Relaxed structures: AlInPSb

In AlInPSb, every P atom was replaced by N or As. Each began in the structure of AlInPSb, and the atoms and the lattice relaxed within its symmetry.

AlInNSb (Pmm2), unstable to distortion according to a learned potential, relaxed in PBE (CP2K):
{"group": "Pmm2", "cell": {"a": 3.298, "b": 4.342, "c": 5.98}, "sites": [["Al", "1c", 0.5, 0, 0.3274], ["In", "1b", 0, 0.5, 0.6356], ["N", "1a", 0, 0, 0.4817], ["Sb", "1d", 0.5, 0.5, 0.0553]]}

AlInAsSb (Pmm2), held on the lattice of AlInPSb, relaxed in PBEsol (VASP):
{"group": "Pmm2", "cell": {"a": 4.203, "b": 4.275, "c": 6.007}, "sites": [["Al", "1c", 0.5, 0, 0.2679], ["As", "1a", 0, 0, 0.4819], ["In", "1b", 0, 0.5, 0.7303], ["Sb", "1d", 0.5, 0.5, 0.0199]]}

AlInAsSb (Pmm2), held on the lattice of AlInPSb, relaxed in PBE (CP2K):
{"group": "Pmm2", "cell": {"a": 4.258, "b": 4.334, "c": 6.114}, "sites": [["Al", "1c", 0.5, 0, 0.267], ["As", "1a", 0, 0, 0.4807], ["In", "1b", 0, 0.5, 0.7307], ["Sb", "1d", 0.5, 0.5, 0.0216]]}
